Relaxed structures: BaCu2Se2

Films of BaCu2Se2 were cut with (001) or (010) faces. Each has the bulk's composition, and bare surfaces. The in-plane lattice was held at the bulk's, and all atoms relaxed.

BaCu2Se2 (Pnma), relaxed in HSE06:
{"group": "Pnma", "cell": {"a": 9.674, "b": 4.218, "c": 10.792}, "sites": [["Ba", "4c", 0.2423, 0.25, 0.8222], ["Cu", "4c", 0.055, 0.25, 0.1093], ["Cu", "4c", 0.0797, 0.25, 0.5445], ["Se", "4c", 0.0198, 0.75, 0.6695], ["Se", "4c", 0.1607, 0.75, 0.0378]]}

The (001) surface of BaCu2Se2 (Pnma), 10.6 Å film, relaxed in HSE06:
20
Lattice="9.6842 0 0 0 4.2159 0 0 0 22.0748" pbc="T T F"
Se 4.859 3.162 6.692
Ba 2.546 1.054 6.869
Cu 5.952 1.054 6.915
Se 8.28 1.054 7.386
Cu 9.28 3.162 7.554
Se 1.538 3.162 8.959
Cu 4.04 3.162 9.032
Cu 0.267 1.054 9.451
Ba 7.146 3.162 10.008
Se 4.512 1.054 10.285
Se 9.354 1.054 11.789
Ba 2.304 3.162 12.067
Cu 5.109 1.054 12.624
Cu 8.882 3.162 13.043
Se 6.38 3.162 13.116
Cu 4.438 3.162 14.521
Se 3.438 1.054 14.688
Cu 1.11 1.054 15.16
Ba 7.389 1.054 15.206
Se 0.017 3.162 15.383

The (001) surface of BaCu2Se2 (Pnma), 10.6 Å film, relaxed in PBEsol (doubtful: this method may have relaxed the cell to another structure than the given one):
20
Lattice="9.4124 0 0 0 4.1443 0 0 0 22.0748" pbc="T T F"
Se 4.758 3.108 6.622
Ba 2.378 1.036 6.759
Cu 5.539 1.036 7.544
Se 7.936 1.036 7.545
Cu 8.987 3.108 7.732
Se 1.589 3.108 8.927
Cu 4.073 3.108 8.922
Cu 0.282 1.036 9.435
Ba 7.045 3.108 10.145
Se 4.475 1.036 10.264
Se 9.181 1.036 11.81
Ba 2.339 3.108 11.93
Cu 4.988 1.036 12.64
Se 6.295 3.108 13.148
Cu 8.779 3.108 13.153
Cu 4.28 3.108 14.343
Cu 0.833 1.036 14.531
Se 3.23 1.036 14.53
Ba 7.085 1.036 15.316
Se 0.052 3.108 15.453

The (001) surface of BaCu2Se2 (Pnma), 10.6 Å film, relaxed in r2SCAN:
20
Lattice="9.5784 0 0 0 4.1965 0 0 0 22.0748" pbc="T T F"
Se 4.871 3.147 6.832
Ba 2.499 1.049 6.897
Cu 5.933 1.049 6.951
Se 8.272 1.049 7.213
Cu 9.214 3.147 7.585
Se 1.504 3.147 9.028
Cu 3.949 3.147 9.115
Cu 0.192 1.049 9.389
Ba 7.039 3.147 9.933
Se 4.418 1.049 10.349
Se 9.208 1.049 11.726
Ba 2.25 3.147 12.142
Cu 4.981 1.049 12.685
Se 6.293 3.147 13.047
Cu 8.738 3.147 12.959
Cu 4.425 3.147 14.49
Se 3.483 1.049 14.862
Cu 1.144 1.049 15.124
Ba 7.288 1.049 15.178
Se 0.082 3.147 15.243

The (010) surface of BaCu2Se2 (Pnma), 8.3 Å film, relaxed in HSE06:
40
Lattice="10.7872 0 0 0 9.6842 0 0 0 19.2163" pbc="T T F"
Se 5.944 3.504 6.205
Se 10.237 8.346 6.205
Se 1.756 4.648 6.549
Se 3.637 9.49 6.549
Ba 8.917 2.328 6.551
Ba 7.264 7.17 6.551
Cu 1.268 0.201 6.835
Cu 5.621 1.17 6.771
Cu 4.126 5.044 6.835
Cu 10.56 6.012 6.771
Se 7.239 0.188 8.419
Se 8.942 5.03 8.419
Ba 3.347 2.472 8.461
Cu 6.503 4.257 8.45
Ba 2.047 7.314 8.461
Cu 9.678 9.1 8.45
Cu 0.526 4.142 8.637
Cu 4.867 8.984 8.637
Se 0.34 1.596 8.66
Se 5.053 6.438 8.66
Cu 5.92 0.7 10.58
Se 5.734 3.246 10.556
Cu 10.261 5.543 10.58
Se 10.447 8.089 10.556
Cu 1.11 0.585 10.766
Ba 8.741 2.37 10.755
Se 1.845 4.654 10.798
Cu 4.284 5.427 10.766
Ba 7.44 7.213 10.755
Se 3.549 9.496 10.798
Cu 0.227 3.672 12.446
Cu 6.662 4.641 12.381
Cu 5.166 8.514 12.446
Cu 9.519 9.483 12.381
Se 7.15 0.194 12.668
Ba 3.524 2.514 12.666
Se 9.031 5.037 12.668
Ba 1.87 7.356 12.666
Se 0.55 1.338 13.011
Se 4.843 6.181 13.011

The (010) surface of BaCu2Se2 (Pnma), 8.3 Å film, relaxed in PBEsol:
40
Lattice="10.637 0 0 0 9.4124 0 0 0 19.2163" pbc="T T F"
Se 5.839 3.409 6.253
Se 10.117 8.115 6.253
Ba 8.826 2.262 6.565
Se 1.712 4.484 6.554
Ba 7.129 6.968 6.565
Se 3.606 9.19 6.554
Cu 1.283 0.194 6.907
Cu 5.57 1.111 6.878
Cu 4.036 4.9 6.907
Cu 10.385 5.817 6.878
Se 7.159 0.194 8.468
Ba 3.322 2.399 8.504
Cu 6.424 4.143 8.453
Se 8.796 4.9 8.468
Ba 1.997 7.105 8.504
Cu 9.531 8.849 8.453
Se 0.356 1.541 8.684
Cu 0.515 4.042 8.65
Se 4.962 6.247 8.684
Cu 4.804 8.748 8.65
Se 5.675 3.166 10.533
Se 10.281 7.872 10.533
Cu 5.833 0.664 10.566
Cu 10.122 5.371 10.566
Ba 8.64 2.307 10.712
Se 1.841 4.512 10.749
Ba 7.315 7.013 10.712
Se 3.478 9.218 10.749
Cu 1.106 0.563 10.764
Cu 4.213 5.27 10.764
Cu 0.252 3.595 12.339
Cu 6.601 4.512 12.309
Cu 5.067 8.301 12.339
Cu 9.354 9.218 12.309
Se 7.031 0.222 12.662
Ba 3.508 2.444 12.651
Se 8.925 4.929 12.662
Ba 1.811 7.15 12.651
Se 0.52 1.298 12.963
Se 4.798 6.004 12.963

The (010) surface of BaCu2Se2 (Pnma), 8.3 Å film, relaxed in r2SCAN:
40
Lattice="10.785 0 0 0 9.5784 0 0 0 19.2163" pbc="T T F"
Se 5.914 3.453 6.242
Se 10.263 8.242 6.242
Ba 8.941 2.288 6.519
Se 1.747 4.591 6.54
Ba 7.236 7.077 6.519
Se 3.645 9.38 6.54
Cu 1.293 0.196 6.885
Cu 5.636 1.13 6.867
Cu 4.099 4.986 6.885
Cu 10.542 5.919 6.867
Se 7.258 0.175 8.441
Se 8.92 4.964 8.441
Ba 3.353 2.454 8.487
Cu 6.496 4.205 8.454
Ba 2.04 7.243 8.487
Cu 9.681 8.994 8.454
Cu 0.52 4.13 8.642
Cu 4.872 8.919 8.642
Se 0.354 1.576 8.662
Se 5.039 6.365 8.662
Cu 5.913 0.659 10.574
Se 5.746 3.213 10.554
Cu 10.265 5.449 10.574
Se 10.431 8.002 10.554
Ba 8.745 2.335 10.729
Ba 7.432 7.125 10.729
Cu 1.104 0.584 10.762
Se 1.865 4.614 10.775
Cu 4.289 5.373 10.762
Se 3.527 9.403 10.775
Cu 0.243 3.659 12.35
Cu 6.686 4.593 12.332
Cu 5.149 8.448 12.35
Cu 9.492 9.382 12.332
Se 7.14 0.198 12.676
Ba 3.549 2.502 12.698
Se 9.038 4.988 12.676
Ba 1.844 7.291 12.698
Se 0.522 1.336 12.974
Se 4.871 6.126 12.974
